Relaxed structures: Ag5CuSn2

A uniaxial stress strained Ag5CuSn2 along [001]. Positive strain is tensile. Indices refer to the conventional cell of the ordered crystal (Pm). The atoms and the rest of the lattice relaxed, so that the only stress is the imposed one.

Ag5CuSn2 (Pm), relaxed in LDA (VASP):
{"group": "Pm", "cell": {"a": 4.983, "b": 4.627, "c": 5.868, "beta": 90.35}, "sites": [["Ag", "1a", 0.1542, 0, 0.749], ["Ag", "1a", 0.1708, 0, 0.2514], ["Ag", "1a", 0.677, 0, 0.5024], ["Ag", "1b", 0.323, 0.5, 0.997], ["Ag", "1b", 0.8328, 0.5, 0.2486], ["Cu", "1b", 0.837, 0.5, 0.7512], ["Sn", "1a", 0.6748, 0, 0.9911], ["Sn", "1b", 0.3304, 0.5, 0.5092]]}

Ag5CuSn2 (Pm), -0.5% uniaxial strain along [001], relaxed in LDA (VASP):
{"group": "Pm", "cell": {"a": 4.998, "b": 4.634, "c": 5.836, "beta": 90.37}, "sites": [["Ag", "1a", 0.1537, 0, 0.7491], ["Ag", "1a", 0.1703, 0, 0.2515], ["Ag", "1a", 0.6768, 0, 0.502], ["Ag", "1b", 0.3231, 0.5, 0.9974], ["Ag", "1b", 0.8335, 0.5, 0.2485], ["Cu", "1b", 0.8373, 0.5, 0.7513], ["Sn", "1a", 0.6741, 0, 0.9912], ["Sn", "1b", 0.3312, 0.5, 0.509]]}

Ag5CuSn2 (Pm), -1% uniaxial strain along [001], relaxed in LDA (VASP):
{"group": "Pm", "cell": {"a": 5.015, "b": 4.638, "c": 5.807, "beta": 90.44}, "sites": [["Ag", "1a", 0.1529, 0, 0.7494], ["Ag", "1a", 0.1697, 0, 0.2519], ["Ag", "1a", 0.6767, 0, 0.5013], ["Ag", "1b", 0.3234, 0.5, 0.9978], ["Ag", "1b", 0.8346, 0.5, 0.2484], ["Cu", "1b", 0.8373, 0.5, 0.7513], ["Sn", "1a", 0.6733, 0, 0.991], ["Sn", "1b", 0.332, 0.5, 0.5089]]}

Ag5CuSn2 (Pm), -1.5% uniaxial strain along [001], relaxed in LDA (VASP):
{"group": "Pm", "cell": {"a": 5.031, "b": 4.644, "c": 5.778, "beta": 90.49}, "sites": [["Ag", "1a", 0.1525, 0, 0.7492], ["Ag", "1a", 0.169, 0, 0.2518], ["Ag", "1a", 0.6764, 0, 0.5007], ["Ag", "1b", 0.3232, 0.5, 0.9983], ["Ag", "1b", 0.8351, 0.5, 0.2485], ["Cu", "1b", 0.8379, 0.5, 0.7514], ["Sn", "1a", 0.6727, 0, 0.9909], ["Sn", "1b", 0.3332, 0.5, 0.509]]}

Ag5CuSn2 (Pm), -1.5% uniaxial strain along [001], other dimensions held, relaxed in LDA (VASP):
{"group": "Pm", "cell": {"a": 4.983, "b": 4.626, "c": 5.78, "beta": 90.35}, "sites": [["Ag", "1a", 0.1538, 0, 0.749], ["Ag", "1a", 0.1699, 0, 0.2514], ["Ag", "1a", 0.676, 0, 0.5016], ["Ag", "1b", 0.3241, 0.5, 0.9977], ["Ag", "1b", 0.8339, 0.5, 0.2486], ["Cu", "1b", 0.8372, 0.5, 0.7514], ["Sn", "1a", 0.6737, 0, 0.9914], ["Sn", "1b", 0.3316, 0.5, 0.5089]]}
